Relaxed structures: La2InGa

Films of La2InGa with (110) faces were cut to different thicknesses. Each has the bulk's composition, and bare surfaces. The in-plane lattice was held at the bulk's, and all atoms relaxed.

La2InGa (P4/mmm), relaxed in r2SCAN+rVV10+SOC:
{"group": "P4/mmm", "cell": {"a": 3.829, "c": 7.75}, "sites": [["Ga", "1d", 0.5, 0.5, 0.5], ["In", "1c", 0.5, 0.5, 0], ["La", "2g", 0, 0, 0.2643]]}

The (110) surface of La2InGa (P4/mmm), 5.4 Å film, relaxed in r2SCAN:
8
Lattice="7.792 0 0 0 5.4474 0 0 0 15.6769" pbc="T T F"
La 2.026 2.724 6.24
La 5.766 2.724 6.24
In 0 0 6.706
Ga 3.896 0 6.766
Ga 3.896 2.724 8.911
In 0 2.724 8.971
La 2.026 0 9.437
La 5.766 0 9.437

The (110) surface of La2InGa (P4/mmm), 5.4 Å film, relaxed in PBEsol:
8
Lattice="7.6685 0 0 0 5.3593 0 0 0 15.6769" pbc="T T F"
La 1.994 2.68 6.251
La 5.674 2.68 6.251
In 0 0 6.734
Ga 3.834 0 6.802
In 0 2.68 8.943
Ga 3.834 2.68 8.875
La 1.994 0 9.426
La 5.674 0 9.426

The (110) surface of La2InGa (P4/mmm), 5.4 Å film, relaxed in r2SCAN+rVV10+SOC:
8
Lattice="7.7507 0 0 0 5.4156 0 0 0 15.6769" pbc="T T F"
La 2.014 2.708 6.235
La 5.736 2.708 6.235
In 0 0 6.723
Ga 3.875 0 6.779
Ga 3.875 2.708 8.897
In 0 2.708 8.954
La 2.014 0 9.442
La 5.736 0 9.442

The (110) surface of La2InGa (P4/mmm), 8.0 Å film, relaxed in r2SCAN:
12
Lattice="7.792 0 0 0 5.4474 0 0 0 18.3537" pbc="T T F"
Ga 3.896 0 6.324
In 0 0 6.548
La 2.204 2.724 6.501
La 5.588 2.724 6.501
La 2.136 0 9.177
La 5.656 0 9.177
In 0 2.724 9.177
Ga 3.896 2.724 9.177
In 0 0 11.806
La 2.204 2.724 11.853
La 5.588 2.724 11.853
Ga 3.896 0 12.03

The (110) surface of La2InGa (P4/mmm), 8.0 Å film, relaxed in PBEsol:
12
Lattice="7.6685 0 0 0 5.3593 0 0 0 18.3537" pbc="T T F"
Ga 3.834 0 6.383
In 0 0 6.595
La 2.159 2.68 6.564
La 5.51 2.68 6.564
La 2.106 0 9.177
La 5.563 0 9.177
In 0 2.68 9.177
Ga 3.834 2.68 9.177
In 0 0 11.759
La 2.159 2.68 11.79
La 5.51 2.68 11.79
Ga 3.834 0 11.971

The (110) surface of La2InGa (P4/mmm), 8.0 Å film, relaxed in r2SCAN+rVV10+SOC:
12
Lattice="7.7507 0 0 0 5.4156 0 0 0 18.3537" pbc="T T F"
Ga 3.875 0 6.333
La 2.179 2.708 6.501
La 5.571 2.708 6.501
In 0 0 6.559
La 2.126 0 9.177
La 5.625 0 9.177
In 0 2.708 9.177
Ga 3.875 2.708 9.177
In 0 0 11.794
La 2.179 2.708 11.852
La 5.571 2.708 11.852
Ga 3.875 0 12.02

The (110) surface of La2InGa (P4/mmm), 10.7 Å film, relaxed in r2SCAN:
16
Lattice="7.792 0 0 0 5.4474 0 0 0 21.0306" pbc="T T F"
La 2.06 2.724 6.287
La 5.732 2.724 6.287
In 0 0 6.645
Ga 3.896 0 6.634
In 0 2.724 8.878
Ga 3.896 2.724 8.898
La 2.07 0 9.39
La 5.722 0 9.39
La 2.07 2.724 11.641
La 5.722 2.724 11.641
Ga 3.896 0 12.132
In 0 0 12.152
In 0 2.724 14.385
Ga 3.896 2.724 14.396
La 2.06 0 14.743
La 5.732 0 14.743

The (110) surface of La2InGa (P4/mmm), 10.7 Å film, relaxed in PBEsol:
16
Lattice="7.6685 0 0 0 5.3593 0 0 0 21.0306" pbc="T T F"
La 2.027 2.68 6.332
La 5.641 2.68 6.332
In 0 0 6.722
Ga 3.834 0 6.73
In 0 2.68 8.884
Ga 3.834 2.68 8.894
La 2.039 0 9.427
La 5.63 0 9.427
La 2.039 2.68 11.603
La 5.63 2.68 11.603
In 0 0 12.146
Ga 3.834 0 12.137
In 0 2.68 14.309
Ga 3.834 2.68 14.3
La 2.027 0 14.699
La 5.641 0 14.699

The (110) surface of La2InGa (P4/mmm), 10.7 Å film, relaxed in r2SCAN+rVV10+SOC:
16
Lattice="7.7507 0 0 0 5.4156 0 0 0 21.0306" pbc="T T F"
La 2.043 2.708 6.287
La 5.708 2.708 6.287
In 0 0 6.676
Ga 3.875 0 6.665
In 0 2.708 8.876
Ga 3.875 2.708 8.888
La 2.058 0 9.406
La 5.692 0 9.406
La 2.058 2.708 11.625
La 5.692 2.708 11.625
Ga 3.875 0 12.143
In 0 0 12.155
In 0 2.708 14.355
Ga 3.875 2.708 14.365
La 2.043 0 14.744
La 5.708 0 14.744
